Relaxed structures: CaCu2O3

In CaCu2O3, one Cu atom in 8 was replaced by Li or Al. All runs used one cell of 24 atoms, in which the atoms and the lattice relaxed.

CaCu2O3 (Pmmn), relaxed in PBE (VASP):
{"group": "Pmmn", "origin": 2, "cell": {"a": 4.145, "b": 10.129, "c": 3.67}, "sites": [["Ca", "2a", 0.25, 0.25, 0.6047], ["Cu", "4e", 0.25, 0.5864, 0.8803], ["O", "2b", 0.25, 0.75, 0.6411], ["O", "4e", 0.25, 0.0858, 0.0837]]}

Li substituting for Cu in CaCu2O3 (Pmmn), 1 in 8, relaxed in PBE (VASP):
24
Lattice="-4.1441 0.0129 -3.6338 4.1441 0.0129 -3.6338 0 -10.1328 0.0365" pbc="T T T"
Cu 0 -6.678 -6.794
Li 0 -3.285 -6.684
O 0 -5.024 -5.954
Ca 0 -10.101 -5.816
Ca -2.047 -5.045 -5.063
Ca 2.047 -5.045 -5.063
O -2.065 0.001 -4.93
O 2.065 0.001 -4.93
Cu -2.125 -1.671 -4.073
Cu 2.125 -1.671 -4.073
Cu -2.073 -8.466 -4.035
Cu 2.073 -8.466 -4.035
O 0 -1.698 -3.993
O 0 -8.467 -3.887
O -2.127 -6.721 -3.304
O 2.127 -6.721 -3.304
O -1.889 -3.385 -3.328
O 1.889 -3.385 -3.328
Cu 0 -6.719 -3.174
Cu 0 -3.413 -3.215
O 0 -5.049 -2.324
Ca 0 -0.041 -2.188
O 0 -8.446 -0.284
O 0 -1.632 -0.298

Al substituting for Cu in CaCu2O3 (Pmmn), 1 in 8, relaxed in PBE (VASP):
24
Lattice="-4.3473 -0.0417 -3.6564 4.3473 -0.0417 -3.6564 0 -9.9082 -0.1154" pbc="T T T"
Al 0 -3.481 -7.148
Cu 0 -6.658 -6.951
O 0 -4.97 -6.093
Ca 0 -9.928 -5.829
Ca -2.126 -5.092 -5.324
Ca 2.126 -5.092 -5.324
O -2.169 -9.936 -5.042
O 2.169 -9.936 -5.042
Cu -2.158 -8.312 -4.13
Cu 2.158 -8.312 -4.13
Cu -2.203 -1.699 -4.095
Cu 2.203 -1.699 -4.095
O 0 -8.315 -4
O 0 -1.642 -3.901
O -2.556 -3.506 -3.702
O 2.556 -3.506 -3.702
O -1.928 -6.591 -3.428
O 1.928 -6.591 -3.428
Cu 0 -6.555 -3.269
Cu 0 -3.289 -3.125
O 0 -4.92 -2.269
Ca 0 -9.905 -2.168
O 0 -8.28 -0.349
O 0 -1.586 -0.14
